Relaxed structures: AlBNP

A uniaxial stress strained AlBNP along [1-100]. Positive strain is tensile. Indices refer to the conventional cell of the ordered crystal (P3m1). The atoms and the rest of the lattice relaxed, so that the only stress is the imposed one.

AlBNP (P3m1), -0.5% uniaxial strain along [1-100], relaxed in PBEsol (Quantum ESPRESSO):
{"group": "Cm", "cell": {"a": 5.437, "b": 3.158, "c": 5.309, "beta": 90.06}, "sites": [["Al", "2a", 0.0001, 0, 0.0472], ["B", "2a", 0.1666, 0.5, 0.4534], ["N", "2a", 0.1661, 0.5, 0.1534], ["P", "2a", 0.0006, 0, 0.596]]}

AlBNP (P3m1), -1% uniaxial strain along [1-100], relaxed in PBEsol (Quantum ESPRESSO):
{"group": "Cm", "cell": {"a": 5.41, "b": 3.162, "c": 5.312, "beta": 90.12}, "sites": [["Al", "2a", 0.0002, 0, 0.0469], ["B", "2a", 0.1666, 0.5, 0.4534], ["N", "2a", 0.1655, 0.5, 0.1536], ["P", "2a", 0.0011, 0, 0.596]]}

AlBNP (P3m1), -1.5% uniaxial strain along [1-100], relaxed in PBEsol (Quantum ESPRESSO):
{"group": "Cm", "cell": {"a": 5.382, "b": 3.166, "c": 5.315, "beta": 90.19}, "sites": [["Al", "2a", 0.0003, 0, 0.0467], ["B", "2a", 0.1665, 0.5, 0.4534], ["N", "2a", 0.1649, 0.5, 0.1538], ["P", "2a", 0.0017, 0, 0.5961]]}

AlBNP (P3m1), -1.5% uniaxial strain along [1-100], relaxed in PBE (VASP):
{"group": "Cm", "cell": {"a": 5.414, "b": 3.184, "c": 5.34, "beta": 90.17}, "sites": [["Al", "2a", 0.0003, 0, 0.0471], ["B", "2a", 0.1665, 0.5, 0.4538], ["N", "2a", 0.165, 0.5, 0.1533], ["P", "2a", 0.0015, 0, 0.5958]]}

AlBNP (P3m1), -1.5% uniaxial strain along [1-100], other dimensions held, relaxed in PBEsol (Quantum ESPRESSO):
{"group": "Cm", "cell": {"a": 5.382, "b": 3.155, "c": 5.306, "beta": 90.0}, "sites": [["Al", "2a", 0.0006, 0, 0.0465], ["B", "2a", 0.1664, 0.5, 0.4535], ["N", "2a", 0.1654, 0.5, 0.1537], ["P", "2a", 0.001, 0, 0.5963]]}
